Relaxed structures: BNbO4

Films of BNbO4 with (110) faces were cut to different thicknesses. Each has the bulk's composition, and bare surfaces. The in-plane lattice was held at the bulk's, and all atoms relaxed.

The (110) surface of BNbO4 (I41/amd), 4.4 Å film, relaxed in PBE (GPAW):
12
Lattice="5.2205 -0.0035 0 -2.3238 4.6747 0 0 0 16.8012" pbc="T T F"
O 1.096 0.694 6.394
O 1.801 3.977 6.394
B 0 0 7.107
Nb 1.448 2.336 7.387
O -0.305 1.259 7.989
O 3.201 3.413 7.989
O 2.305 1.257 8.812
O 0.591 3.414 8.812
Nb -1.162 2.337 9.415
B 2.61 -0.002 9.694
O 3.706 0.692 10.407
O -0.81 3.979 10.407

The (110) surface of BNbO4 (I41/amd), 6.7 Å film, relaxed in PBE (GPAW):
18
Lattice="5.2205 -0.0035 0 -2.3238 4.6747 0 0 0 19.0227" pbc="T T F"
O 1.091 0.709 6.406
O 1.806 3.962 6.406
B 0 0 7.16
Nb 1.448 2.336 7.387
O -0.294 1.238 8.031
O 3.19 3.433 8.031
O 2.429 1.235 8.732
O 0.467 3.436 8.732
B 2.61 -0.002 9.511
Nb -1.162 2.337 9.511
O 3.799 0.386 10.291
O -0.902 4.285 10.291
O 0.209 2.048 10.991
O 2.688 2.623 10.991
Nb 0 0 11.636
B 1.448 2.336 11.863
O 1.298 1.043 12.616
O 1.598 3.628 12.616

The (110) surface of BNbO4 (I41/amd), 8.9 Å film, relaxed in PBE (GPAW):
24
Lattice="5.2205 -0.0035 0 -2.3238 4.6747 0 0 0 21.2441" pbc="T T F"
O 1.093 0.709 6.407
O 1.804 3.962 6.407
B 0 0 7.155
Nb 1.448 2.336 7.389
O -0.299 1.241 8.024
O 3.196 3.43 8.024
O 2.425 1.24 8.743
O 0.472 3.432 8.743
B 2.61 -0.002 9.543
Nb -1.162 2.337 9.502
O 3.781 0.41 10.318
O -0.884 4.261 10.318
O 0.277 1.924 10.926
O 2.619 2.747 10.926
Nb 0 0 11.742
B 1.448 2.336 11.701
O 1.634 1.094 12.501
O 1.263 3.577 12.501
O 4.358 1.093 13.22
O -1.461 3.578 13.22
Nb 2.61 -0.002 13.855
B -1.162 2.337 14.089
O 2.965 1.625 14.837
O -0.069 3.046 14.837
